Relaxed structures: MgVO3

Biaxial strain was applied to MgVO3 in the (100) plane. Positive strain is tensile. The atoms and the rest of the lattice relaxed, so that the only stress is the imposed one.

MgVO3 (Cmcm), -0.8% biaxial strain in the (100) plane, spin-polarized, relaxed in HSE06:
{"group": "Cmcm", "cell": {"a": 5.278, "b": 9.996, "c": 5.175}, "sites": [["Mg", "4c", 0, 0.0738, 0.25], ["O", "4c", 0, 0.2668, 0.25], ["O", "8e", 0.2369, 0.5, 0], ["V", "4c", 0, 0.4299, 0.25]]}

MgVO3 (Cmcm), -0.8% biaxial strain in the (100) plane, spin-polarized, relaxed in PBEsol:
{"group": "Cmcm", "cell": {"a": 5.26, "b": 10.061, "c": 5.176}, "sites": [["Mg", "4c", 0, 0.0748, 0.25], ["O", "4c", 0, 0.2665, 0.25], ["O", "8e", 0.2366, 0.5, 0], ["V", "4c", 0, 0.43, 0.25]]}

MgVO3 (Cmcm), -0.8% biaxial strain in the (100) plane, spin-polarized, relaxed in r2SCAN:
{"group": "Cmcm", "cell": {"a": 5.273, "b": 10.021, "c": 5.184}, "sites": [["Mg", "4c", 0, 0.0733, 0.25], ["O", "4c", 0, 0.2654, 0.25], ["O", "8e", 0.2374, 0.5, 0], ["V", "4c", 0, 0.4294, 0.25]]}

MgVO3 (Cmcm), -0.8% biaxial strain in the (100) plane, spin-polarized, relaxed in HISS:
{"group": "Cmcm", "cell": {"a": 5.268, "b": 9.948, "c": 5.164}, "sites": [["Mg", "4c", 0, 0.0736, 0.25], ["O", "4c", 0, 0.2671, 0.25], ["O", "8e", 0.2365, 0.5, 0], ["V", "4c", 0, 0.43, 0.25]]}

MgVO3 (Cmcm), +0.8% biaxial strain in the (100) plane, spin-polarized, relaxed in HISS:
{"group": "Cmcm", "cell": {"a": 5.23, "b": 10.109, "c": 5.247}, "sites": [["Mg", "4c", 0, 0.0759, 0.25], ["O", "4c", 0, 0.2696, 0.25], ["O", "8e", 0.2367, 0.5, 0], ["V", "4c", 0, 0.4305, 0.25]]}

MgVO3 (Cmcm), +1.6% biaxial strain in the (100) plane, spin-polarized, relaxed in HISS:
{"group": "Cmcm", "cell": {"a": 5.212, "b": 10.189, "c": 5.288}, "sites": [["Mg", "4c", 0, 0.0769, 0.25], ["O", "4c", 0, 0.2709, 0.25], ["O", "8e", 0.2368, 0.5, 0], ["V", "4c", 0, 0.4307, 0.25]]}

MgVO3 (Cmcm), +1.6% biaxial strain in the (100) plane, other dimensions held, spin-polarized, relaxed in HSE06:
{"group": "Cmcm", "cell": {"a": 5.257, "b": 10.238, "c": 5.3}, "sites": [["Mg", "4c", 0, 0.0767, 0.25], ["O", "4c", 0, 0.2706, 0.25], ["O", "8e", 0.2366, 0.5, 0], ["V", "4c", 0, 0.4307, 0.25]]}

MgVO3 (Cmcm), +1.6% biaxial strain in the (100) plane, other dimensions held, spin-polarized, relaxed in PBEsol:
{"group": "Cmcm", "cell": {"a": 5.236, "b": 10.304, "c": 5.302}, "sites": [["Mg", "4c", 0, 0.0778, 0.25], ["O", "4c", 0, 0.2701, 0.25], ["O", "8e", 0.2362, 0.5, 0], ["V", "4c", 0, 0.4308, 0.25]]}

MgVO3 (Cmcm), +1.6% biaxial strain in the (100) plane, other dimensions held, spin-polarized, relaxed in r2SCAN:
{"group": "Cmcm", "cell": {"a": 5.252, "b": 10.264, "c": 5.31}, "sites": [["Mg", "4c", 0, 0.0764, 0.25], ["O", "4c", 0, 0.2691, 0.25], ["O", "8e", 0.2372, 0.5, 0], ["V", "4c", 0, 0.4302, 0.25]]}

MgVO3 (Cmcm), +1.6% biaxial strain in the (100) plane, other dimensions held, spin-polarized, relaxed in HISS:
{"group": "Cmcm", "cell": {"a": 5.248, "b": 10.189, "c": 5.288}, "sites": [["Mg", "4c", 0, 0.0765, 0.25], ["O", "4c", 0, 0.271, 0.25], ["O", "8e", 0.2363, 0.5, 0], ["V", "4c", 0, 0.4309, 0.25]]}
